GaAl2As3 (P-3m1)

GaAl2As3 was built from GaAl2N3 (P-3m1; itself made from AlN by substitution) by replacing N by As.

Method
VASP relaxed the cell in PBE, with PBE PAW potentials (Al, Ga_d, As), a 520 eV cutoff, Gaussian smearing of 0.1 eV. A copy was also relaxed with the machine-learned potential PET-OMat-S and r2SCAN (VASP).

Computing times, on virtual CPUs of a shared server
Method | k-points | One run
PBE (VASP) | 10×10×2 | 4 min on 2 CPUs
r2SCAN (VASP) | 10×10×2 | 5.4 min on 12 CPUs
HSEsol (VASP) | 6×6×1 | 8.8 min on 8 CPUs
PET-OMat-S | n/a | under 1 s on 1 CPU
One run is the wall time to compute the 12-atom cell from scratch, at fixed geometry with those k-points, plus any analysis of its bands, orbitals and charges, which differs between methods.

The density of states is a broadened average over interpolated bands, and can be 20% or more from the value at the Fermi level itself.

Structure
The crystal is trigonal (P-3m1). Its primitive cell in POSCAR format:
GaAl2As3
1.0
-1.8872 3.2688 0
-1.8872 -3.2688 0
0 0 18.4961
As Al Ga
6 4 2
Direct
0.6667 0.3333 0.1644
0 0 0
0.3333 0.6667 0.8356
0.6667 0.3333 0.6717
0 0 0.5
0.3333 0.6667 0.3283
0.3333 0.6667 0.0821
0.6667 0.3333 0.9179
0 0 0.753
0 0 0.247
0.3333 0.6667 0.5847
0.6667 0.3333 0.4153

Stability
At 0 K, PET-OMat-S finds it unstable, with imaginary vibration in a supercell of 48 atoms (down to 25i cm⁻¹).

Properties
Method | Formation energy (eV/atom) | Volume per atom (Å³) | Bulk modulus (GPa) | Density of states within 0.4 eV of E_F (states/eV per atom)
PBE | −0.147 | 19.02 | n/a | 0.43
PET-OMat-S | −0.126 | 19.01 | 74 | n/a
r2SCAN | −0.189 | 18.46 | n/a | 0.37

It has no band gap in PBE, and the states at the Fermi level are mainly As p. Local-orbital vdW-DF2 in the program SIESTA disagrees on the volume per atom, giving 25.12 Å³.